Relaxed structures: Zn3BiI3

In Zn3BiI3, every Zn atom was replaced by Mg, Mn or Cd. Each began in the structure of Zn3BiI3, and the atoms and the lattice relaxed within its symmetry.

Zn3BiI3 (Pm), relaxed in PBEsol (VASP):
{"group": "Pm", "cell": {"a": 7.231, "b": 4.44, "c": 7.546, "beta": 90.98}, "sites": [["Bi", "1a", 0.8511, 0, 0.6886], ["I", "1a", 0.3638, 0, 0.0562], ["I", "1b", 0.3487, 0.5, 0.5577], ["I", "1b", 0.8847, 0.5, 0.1938], ["Zn", "1a", 0.004, 0, 0.0048], ["Zn", "1a", 0.4924, 0, 0.7349], ["Zn", "1b", 0.9684, 0.5, 0.5478]]}

Zn3BiI3 (Pm), relaxed in BEEF-vdW (VASP):
{"group": "Pm", "cell": {"a": 7.49, "b": 4.627, "c": 7.809, "beta": 90.97}, "sites": [["Bi", "1a", 0.852, 0, 0.6867], ["I", "1a", 0.3621, 0, 0.0553], ["I", "1b", 0.3474, 0.5, 0.5627], ["I", "1b", 0.8846, 0.5, 0.1926], ["Zn", "1a", 0.0063, 0, 0.9995], ["Zn", "1a", 0.4974, 0, 0.7391], ["Zn", "1b", 0.9633, 0.5, 0.548]]}

Zn3BiI3 (Pm), relaxed in LDA (our DFT code):
{"group": "Pm", "cell": {"a": 7.085, "b": 4.363, "c": 7.392, "beta": 90.8}, "sites": [["Bi", "1a", 0.8532, 0, 0.6893], ["I", "1a", 0.3658, 0, 0.061], ["I", "1b", 0.3523, 0.5, 0.5515], ["I", "1b", 0.8758, 0.5, 0.1935], ["Zn", "1a", 0.0034, 0, 0.0089], ["Zn", "1a", 0.4916, 0, 0.7343], ["Zn", "1b", 0.9711, 0.5, 0.5455]]}

Zn3BiI3 (Pm), relaxed in HSE12s (our DFT code):
{"group": "Pm", "cell": {"a": 7.377, "b": 4.512, "c": 7.712, "beta": 90.79}, "sites": [["Bi", "1a", 0.8506, 0, 0.6907], ["I", "1a", 0.3596, 0, 0.0477], ["I", "1b", 0.3474, 0.5, 0.5617], ["I", "1b", 0.8926, 0.5, 0.1958], ["Zn", "1a", 0.0025, 0, 0.0023], ["Zn", "1a", 0.4952, 0, 0.733], ["Zn", "1b", 0.9651, 0.5, 0.5526]]}

Zn3BiI3 (Pm), relaxed in HSE06 (our DFT code):
{"group": "Pm", "cell": {"a": 7.373, "b": 4.513, "c": 7.708, "beta": 90.82}, "sites": [["Bi", "1a", 0.8506, 0, 0.69], ["I", "1a", 0.3598, 0, 0.0484], ["I", "1b", 0.3472, 0.5, 0.5622], ["I", "1b", 0.8924, 0.5, 0.1956], ["Zn", "1a", 0.0028, 0, 0.0016], ["Zn", "1a", 0.4953, 0, 0.7338], ["Zn", "1b", 0.9651, 0.5, 0.5523]]}

Mg3BiI3 (Pm), relaxed in LDA (our DFT code):
{"group": "Pm", "cell": {"a": 7.282, "b": 4.652, "c": 7.7, "beta": 90.37}, "sites": [["Bi", "1a", 0.8583, 0, 0.3103], ["I", "1a", 0.3657, 0, 0.9338], ["I", "1b", 0.3679, 0.5, 0.4613], ["I", "1b", 0.8648, 0.5, 0.8043], ["Mg", "1a", 0.485, 0, 0.2718], ["Mg", "1a", 0.9939, 0, 0.9824], ["Mg", "1b", 0.9776, 0.5, 0.4522]]}

Mg3BiI3 (Pm), relaxed in r2SCAN (our DFT code):
{"group": "Pm", "cell": {"a": 7.593, "b": 4.713, "c": 7.961, "beta": 90.42}, "sites": [["Bi", "1a", 0.8524, 0, 0.6921], ["I", "1a", 0.3603, 0, 0.0503], ["I", "1b", 0.3551, 0.5, 0.5522], ["I", "1b", 0.8866, 0.5, 0.1972], ["Mg", "1a", 0.4904, 0, 0.7268], ["Mg", "1a", 0.997, 0, 0.0109], ["Mg", "1b", 0.9713, 0.5, 0.5544]]}

Mg3BiI3 (Pm), relaxed in HSE12s (our DFT code):
{"group": "Pm", "cell": {"a": 7.646, "b": 4.721, "c": 8.009, "beta": 90.73}, "sites": [["Bi", "1a", 0.8499, 0, 0.6919], ["I", "1a", 0.3587, 0, 0.0458], ["I", "1b", 0.3506, 0.5, 0.5591], ["I", "1b", 0.8967, 0.5, 0.1965], ["Mg", "1a", 0.4901, 0, 0.7273], ["Mg", "1a", 0.9986, 0, 0.0083], ["Mg", "1b", 0.9684, 0.5, 0.555]]}

Mg3BiI3 (Pm), relaxed in HSE06 (our DFT code):
{"group": "Pm", "cell": {"a": 7.649, "b": 4.724, "c": 8.012, "beta": 90.75}, "sites": [["Bi", "1a", 0.8498, 0, 0.6914], ["I", "1a", 0.359, 0, 0.0466], ["I", "1b", 0.351, 0.5, 0.5589], ["I", "1b", 0.8959, 0.5, 0.1963], ["Mg", "1a", 0.4901, 0, 0.7279], ["Mg", "1a", 0.9987, 0, 0.0078], ["Mg", "1b", 0.9687, 0.5, 0.555]]}

Mn3BiI3 (Pm), spin-polarized, not the ground state, relaxed in LDA (our DFT code):
{"group": "Pm", "cell": {"a": 7.234, "b": 4.056, "c": 7.687, "beta": 90.81}, "sites": [["Bi", "1a", 0.8479, 0, 0.282], ["I", "1a", 0.3674, 0, 0.9495], ["I", "1b", 0.3682, 0.5, 0.4874], ["I", "1b", 0.8514, 0.5, 0.7854], ["Mn", "1a", 0.0058, 0, 0.9694], ["Mn", "1a", 0.4753, 0, 0.278], ["Mn", "1b", 0.9971, 0.5, 0.4644]]}

Mn3BiI3 (Pm), spin-polarized, not the ground state, relaxed in r2SCAN (our DFT code) (doubtful: it relaxed to a cell whose proportions differ from the given one's by over 8%):
{"group": "Pm", "cell": {"a": 7.464, "b": 4.626, "c": 7.886, "beta": 90.07}, "sites": [["Bi", "1a", 0.8538, 0, 0.3028], ["I", "1a", 0.361, 0, 0.9513], ["I", "1b", 0.3601, 0.5, 0.4546], ["I", "1b", 0.8784, 0.5, 0.7995], ["Mn", "1a", 0.4871, 0, 0.2766], ["Mn", "1a", 0.9955, 0, 0.9828], ["Mn", "1b", 0.9772, 0.5, 0.4485]]}

Mn3BiI3 (Pm), spin-polarized, not the ground state, relaxed in HSE12s (our DFT code) (doubtful: it relaxed to a cell whose proportions differ from the given one's by over 8%):
{"group": "Pm", "cell": {"a": 7.622, "b": 4.71, "c": 8.02, "beta": 90.48}, "sites": [["Bi", "1a", 0.8511, 0, 0.6939], ["I", "1a", 0.359, 0, 0.0453], ["I", "1b", 0.3531, 0.5, 0.5561], ["I", "1b", 0.8927, 0.5, 0.198], ["Mn", "1a", 0.489, 0, 0.7255], ["Mn", "1a", 0.997, 0, 0.0113], ["Mn", "1b", 0.9712, 0.5, 0.5538]]}

Mn3BiI3 (Pm), spin-polarized, not the ground state, relaxed in HSE06 (our DFT code) (doubtful: it relaxed to a cell whose proportions differ from the given one's by over 8%):
{"group": "Pm", "cell": {"a": 7.574, "b": 4.677, "c": 7.981, "beta": 90.36}, "sites": [["Bi", "1a", 0.8512, 0, 0.6952], ["I", "1a", 0.3593, 0, 0.0452], ["I", "1b", 0.3548, 0.5, 0.5536], ["I", "1b", 0.8899, 0.5, 0.1988], ["Mn", "1a", 0.4881, 0, 0.7248], ["Mn", "1a", 0.9969, 0, 0.0126], ["Mn", "1b", 0.9729, 0.5, 0.5537]]}

Cd3BiI3 (Pm), relaxed in BEEF-vdW (VASP):
{"group": "Pm", "cell": {"a": 7.921, "b": 5.015, "c": 8.117, "beta": 94.84}, "sites": [["Bi", "1a", 0.8396, 0, 0.6656], ["Cd", "1a", 0.022, 0, 0.9848], ["Cd", "1a", 0.4983, 0, 0.7613], ["Cd", "1b", 0.9465, 0.5, 0.5332], ["I", "1a", 0.3802, 0, 0.0879], ["I", "1b", 0.3351, 0.5, 0.5858], ["I", "1b", 0.8914, 0.5, 0.1652]]}

Cd3BiI3 (Pm), relaxed in LDA (our DFT code):
{"group": "Pm", "cell": {"a": 7.465, "b": 4.763, "c": 7.626, "beta": 97.3}, "sites": [["Bi", "1a", 0.8315, 0, 0.6585], ["Cd", "1a", 0.0314, 0, 0.9866], ["Cd", "1a", 0.4931, 0, 0.7675], ["Cd", "1b", 0.9392, 0.5, 0.5263], ["I", "1a", 0.3969, 0, 0.1059], ["I", "1b", 0.3306, 0.5, 0.5877], ["I", "1b", 0.8905, 0.5, 0.1515]]}

Cd3BiI3 (Pm), relaxed in r2SCAN (our DFT code):
{"group": "Pm", "cell": {"a": 7.766, "b": 4.86, "c": 8.02, "beta": 93.42}, "sites": [["Bi", "1a", 0.8432, 0, 0.6728], ["Cd", "1a", 0.0144, 0, 0.9893], ["Cd", "1a", 0.4961, 0, 0.7515], ["Cd", "1b", 0.9524, 0.5, 0.5402], ["I", "1a", 0.3734, 0, 0.0757], ["I", "1b", 0.3387, 0.5, 0.5798], ["I", "1b", 0.8948, 0.5, 0.1746]]}

Cd3BiI3 (Pm), relaxed in HSE12s (our DFT code):
{"group": "Pm", "cell": {"a": 7.837, "b": 4.844, "c": 8.149, "beta": 92.08}, "sites": [["Bi", "1a", 0.8465, 0, 0.6814], ["Cd", "1a", 0.0065, 0, 0.9945], ["Cd", "1a", 0.4955, 0, 0.7415], ["Cd", "1b", 0.9578, 0.5, 0.5468], ["I", "1a", 0.3643, 0, 0.0588], ["I", "1b", 0.3414, 0.5, 0.575], ["I", "1b", 0.901, 0.5, 0.1858]]}

Cd3BiI3 (Pm), relaxed in HSE06 (our DFT code):
{"group": "Pm", "cell": {"a": 7.838, "b": 4.852, "c": 8.144, "beta": 92.15}, "sites": [["Bi", "1a", 0.8462, 0, 0.6801], ["Cd", "1a", 0.0072, 0, 0.9931], ["Cd", "1a", 0.4958, 0, 0.7432], ["Cd", "1b", 0.9575, 0.5, 0.5461], ["I", "1a", 0.3648, 0, 0.0607], ["I", "1b", 0.3412, 0.5, 0.576], ["I", "1b", 0.9004, 0.5, 0.1848]]}

Mn3BiI3 (Pm), held on the lattice of Zn3BiI3, spin-polarized, relaxed in PBEsol (VASP):
{"group": "Pm", "cell": {"a": 7.231, "b": 4.444, "c": 7.543, "beta": 90.97}, "sites": [["Bi", "1a", 0.8493, 0, 0.7003], ["I", "1a", 0.3718, 0, 0.0624], ["I", "1b", 0.3662, 0.5, 0.5297], ["I", "1b", 0.8606, 0.5, 0.1963], ["Mn", "1a", 0.0042, 0, 0.0289], ["Mn", "1a", 0.4737, 0, 0.724], ["Mn", "1b", 0.9873, 0.5, 0.5423]]}

Mn3BiI3 (Pm), held on the lattice of Zn3BiI3, spin-polarized, relaxed in LDA (our DFT code):
{"group": "Pm", "cell": {"a": 7.087, "b": 4.365, "c": 7.39, "beta": 90.69}, "sites": [["Bi", "1a", 0.8511, 0, 0.7025], ["I", "1a", 0.3733, 0, 0.0641], ["I", "1b", 0.3694, 0.5, 0.524], ["I", "1b", 0.8543, 0.5, 0.1975], ["Mn", "1a", 0.0036, 0, 0.0356], ["Mn", "1a", 0.4708, 0, 0.7213], ["Mn", "1b", 0.9906, 0.5, 0.5389]]}

Mn3BiI3 (Pm), held on the lattice of Zn3BiI3, spin-polarized, relaxed in r2SCAN (our DFT code):
{"group": "Pm", "cell": {"a": 7.303, "b": 4.482, "c": 7.625, "beta": 90.81}, "sites": [["Bi", "1a", 0.8538, 0, 0.6974], ["I", "1a", 0.3695, 0, 0.0639], ["I", "1b", 0.3669, 0.5, 0.5292], ["I", "1b", 0.8553, 0.5, 0.1973], ["Mn", "1a", 0, 0, 0.025], ["Mn", "1a", 0.483, 0, 0.7265], ["Mn", "1b", 0.9846, 0.5, 0.5447]]}

Mn3BiI3 (Pm), held on the lattice of Zn3BiI3, spin-polarized, relaxed in HSE12s (our DFT code):
{"group": "Pm", "cell": {"a": 7.377, "b": 4.515, "c": 7.708, "beta": 90.89}, "sites": [["Bi", "1a", 0.854, 0, 0.6964], ["I", "1a", 0.3694, 0, 0.0645], ["I", "1b", 0.3654, 0.5, 0.5303], ["I", "1b", 0.8575, 0.5, 0.1968], ["Mn", "1a", 0, 0, 0.0224], ["Mn", "1a", 0.4851, 0, 0.7278], ["Mn", "1b", 0.9816, 0.5, 0.5458]]}

Mn3BiI3 (Pm), held on the lattice of Zn3BiI3, spin-polarized, relaxed in HSE06 (our DFT code):
{"group": "Pm", "cell": {"a": 7.373, "b": 4.516, "c": 7.703, "beta": 90.93}, "sites": [["Bi", "1a", 0.8528, 0, 0.6962], ["I", "1a", 0.3687, 0, 0.0622], ["I", "1b", 0.3641, 0.5, 0.5331], ["I", "1b", 0.8615, 0.5, 0.1967], ["Mn", "1a", 0.0003, 0, 0.0214], ["Mn", "1a", 0.4846, 0, 0.7275], ["Mn", "1b", 0.9811, 0.5, 0.5467]]}
